Relaxed structures: CdSnO3

Films of CdSnO3 with (001) faces were cut to different thicknesses. Each has the bulk's composition, and bare surfaces. Indices refer to the conventional cell of the ordered crystal (C2/m). The in-plane lattice was held at the bulk's, and all atoms relaxed.

The (001) surface of CdSnO3 (C2/m), 7.2 Å film, relaxed in PBE (VASP):
10
Lattice="6.2956 -0.0001 0 -0.8655 3.1857 0 0 0 18.4738" pbc="T T F"
O 2.924 0.794 5.662
Sn 3.255 2.595 6.591
O 4.932 1.34 7.209
O 2.293 2.333 8.374
Cd 0.132 1.746 8.64
Cd 3.132 0.851 9.834
O 0.971 0.264 10.099
O 4.628 1.257 11.265
Sn 0.01 0.003 11.882
O 0.341 1.803 12.812

The (001) surface of CdSnO3 (C2/m), 14.4 Å film, relaxed in PBE (VASP):
20
Lattice="6.2956 -0.0001 0 -0.8655 3.1857 0 0 0 25.6838" pbc="T T F"
O 2.648 0.719 6.104
Sn 3.269 2.599 6.751
O 5.039 1.369 6.918
Cd 0.38 1.814 8.207
O 2.535 2.399 8.638
O 0.783 0.213 9.723
Cd 2.948 0.801 10.176
O 4.687 1.273 11.383
Sn 0.05 0.014 11.601
O 1.019 1.987 11.985
O 0.081 0.022 13.699
Sn 1.05 1.996 14.083
O 2.708 0.736 14.3
Cd 4.447 1.208 15.508
O 0.317 1.796 15.961
O 3.995 2.796 17.045
Cd 0.719 0.195 17.477
O 2.356 0.64 18.765
Sn 3.26 2.596 18.933
O 4.747 1.29 19.58

The (001) surface of CdSnO3 (C2/m), 21.6 Å film, relaxed in PBE (VASP):
30
Lattice="6.2956 -0.0001 0 -0.8655 3.1857 0 0 0 32.8939" pbc="T T F"
O 2.658 0.722 6.057
Sn 3.27 2.599 6.715
O 5.038 1.369 6.9
Cd 0.372 1.811 8.196
O 2.53 2.398 8.602
O 0.791 0.215 9.711
Cd 2.958 0.804 10.14
O 4.69 1.274 11.362
Sn 0.054 0.015 11.591
O 1.014 1.986 11.971
O 0.084 0.023 13.694
Sn 1.079 2.004 14.067
O 2.733 0.742 14.242
Cd 4.497 1.222 15.425
O 0.369 1.811 15.951
O 3.995 2.796 16.943
Cd 0.733 0.199 17.469
O 2.497 0.678 18.651
Sn 3.285 2.603 18.827
O 5.146 1.398 19.2
O 3.35 2.621 20.923
Sn 5.176 1.406 21.303
O 0.54 0.147 21.532
Cd 2.271 0.617 22.754
O 4.439 1.206 23.182
O 1.835 2.209 24.292
Cd 3.993 2.795 24.698
O 0.192 0.052 25.994
Sn 1.095 2.008 26.179
O 2.572 0.699 26.837
